Relaxed structures: Li2SnWO6

In Li2SnWO6, every Sn atom was replaced by Si, Ti or Hf. Each began in the structure of Li2SnWO6, and the atoms and the lattice relaxed within its symmetry.

Li2TiWO6 (P4/m), held on the lattice of Li2SnWO6, relaxed in PBEsol:
{"group": "P4/m", "cell": {"a": 5.375, "c": 3.889}, "sites": [["Li", "2f", 0, 0.5, 0.5], ["O", "1b", 0, 0, 0.5], ["O", "1d", 0.5, 0.5, 0.5], ["O", "4j", 0.1957, 0.3166, 0], ["Ti", "1a", 0, 0, 0], ["W", "1c", 0.5, 0.5, 0]]}
